Relaxed structures: Co5NiCu

In Co5NiCu, every Ni atom was replaced by Al, Ru, Ag or Pt. Each began in the structure of Co5NiCu, and the atoms and the lattice relaxed within its symmetry.

Co5AlCu (I4mm), held on the lattice of Co5NiCu, spin-polarized, relaxed in PBEsol:
{"group": "I4mm", "cell": {"a": 2.448, "c": 24.613}, "sites": [["Al", "2a", 0, 0, 0.7161], ["Co", "2a", 0, 0, 0.1439], ["Co", "2a", 0, 0, 0.2887], ["Co", "2a", 0, 0, 0.428], ["Co", "2a", 0, 0, 0.8564], ["Co", "2a", 0, 0, 0.9962], ["Cu", "2a", 0, 0, 0.5708]]}
